Relaxed structures: Ti3SnO8

The amount of N in Ti3SnO8 was varied, by putting it in place of one O atom (site 1 of 3) in cells of 48 and 12 atoms. In each cell the atoms and the lattice relaxed.

N substituting for O (site 1 of 3) in Ti3SnO8 (Immm), 3.12% N, spin-polarized, relaxed in r2SCAN:
48
Lattice="-4.6414 4.6482 -6.0425 -4.6482 4.6414 6.0425 4.6699 4.6699 -6.0478" pbc="T T T"
Ti -0.01 9.282 -10.564
O -3.226 6.066 -7.618
O -1.363 7.927 -7.623
O 1.398 6.042 -7.501
Ti -0.019 9.283 -7.533
O -3.188 10.746 -7.485
O -0.849 5.558 -6.037
Ti 2.247 6.892 -6.043
Sn -2.293 6.996 -6.043
O -3.724 8.445 -6.043
Ti -2.332 11.603 -6.017
Ti -0.013 4.631 -4.581
Ti -4.684 9.251 -4.6
O -3.209 10.725 -4.597
O -3.229 6.066 -4.467
O 1.421 6.065 -4.547
O -1.357 7.92 -4.464
Ti -0.011 9.276 -4.522
Sn -2.305 2.339 -3.018
O -3.762 3.784 -3.027
O 0.918 3.764 -3.018
O -5.504 5.544 -3.015
O -0.881 5.562 -3.018
Ti -2.384 6.934 -3.021
Sn -6.93 7.004 -3.009
O -3.734 8.403 -3.024
O -5.532 10.2 -3.024
Ti 0.05 4.695 -1.601
O -3.227 6.06 -1.575
O -1.366 7.923 -1.58
Ti -4.662 9.273 -1.58
Ti -0.01 9.268 -1.491
N -1.365 3.28 -1.407
O -6.013 7.921 -1.429
O -0.906 0.91 -0.017
O -3.734 3.738 -0.017
O -5.528 5.54 0.006
O -0.848 5.562 0
Sn -2.297 6.994 0
O -8.395 8.406 0.006
O -3.735 8.437 0.005
O -1.381 3.263 1.448
O -6.02 7.915 1.424
O -3.227 6.057 1.575
O -1.372 7.929 1.579
O -3.749 3.782 3.027
O -5.509 5.524 3.015
Ti -2.359 6.902 3.021

N substituting for O (site 1 of 3) in Ti3SnO8 (Immm), 3.12% N, spin-polarized, relaxed in PBEsol:
48
Lattice="-4.6398 4.6472 -6.0226 -4.6472 4.6398 6.0226 4.6685 4.6685 -6.0283" pbc="T T T"
Ti -0.005 9.283 -10.527
O -3.226 6.059 -7.6
O -1.36 7.929 -7.615
O 1.394 6.037 -7.48
Ti -0.016 9.286 -7.5
O -3.19 10.74 -7.455
O -0.841 5.558 -6.02
Ti 2.237 6.881 -6.033
Sn -2.288 6.998 -6.026
O -3.726 8.447 -6.025
Ti -2.346 11.585 -5.996
Ti -0.015 4.629 -4.561
Ti -4.687 9.243 -4.568
O -3.21 10.721 -4.579
O -3.231 6.062 -4.452
O 1.419 6.062 -4.534
Ti -0.008 9.278 -4.504
O -1.354 7.919 -4.439
Sn -2.29 2.354 -3.002
O -3.761 3.79 -3.019
O 0.911 3.758 -3.01
O -5.495 5.543 -3.007
O -0.886 5.554 -3.01
Ti -2.38 6.931 -3.014
Sn -6.926 7.005 -2.998
O -3.737 8.399 -3.018
O -5.532 10.193 -3.018
Ti 0.036 4.679 -1.589
O -3.231 6.057 -1.578
O -1.362 7.923 -1.592
Ti -4.666 9.265 -1.573
Ti -0.005 9.267 -1.478
N -1.359 3.284 -1.375
O -6.009 7.921 -1.411
O -0.908 0.909 -0.021
O -3.735 3.736 -0.021
O -5.528 5.534 0.005
O -0.843 5.557 -0.002
Sn -2.293 6.995 -0.004
O -8.396 8.403 0.005
O -3.733 8.442 0.002
O -1.38 3.264 1.432
O -6.013 7.917 1.405
O -3.229 6.052 1.571
O -1.371 7.93 1.584
O -3.748 3.788 3.015
O -5.5 5.523 3.003
Ti -2.36 6.903 3.008

N substituting for O (site 1 of 3) in Ti3SnO8 (Immm), 12.5% N, spin-polarized, relaxed in r2SCAN:
12
Lattice="4.6762 0.0228 3.0202 0.0228 4.6762 3.0202 -0.0383 -4.6917 3.0442" pbc="T T T"
Ti 0.026 0.026 1.418
Sn 2.349 -2.304 3.049
O 0.891 -0.863 3.04
O 3.768 0.929 3.018
O 0.929 3.768 3.018
Ti 2.255 2.255 3.06
O 1.416 1.416 4.533
O 3.297 3.297 4.461
O 1.381 -3.272 4.623
N 3.288 -1.366 4.662
O 3.813 0.914 6.06
Ti 4.597 -0.057 7.489

N substituting for O (site 1 of 3) in Ti3SnO8 (Immm), 12.5% N, spin-polarized, relaxed in PBEsol:
12
Lattice="4.67 0.0169 3.0081 0.0169 4.67 3.0081 -0.0349 -4.688 3.0359" pbc="T T T"
Ti 0.017 0.017 1.416
Sn 2.359 -2.294 3.043
O 0.887 -0.859 3.025
O 3.758 0.918 3.001
Ti 2.242 2.242 3.041
O 0.918 3.758 3.001
O 3.293 3.293 4.429
O 1.411 1.411 4.517
O 1.378 -3.275 4.609
N 3.29 -1.364 4.669
O 3.811 0.904 6.033
Ti 4.592 -0.062 7.471
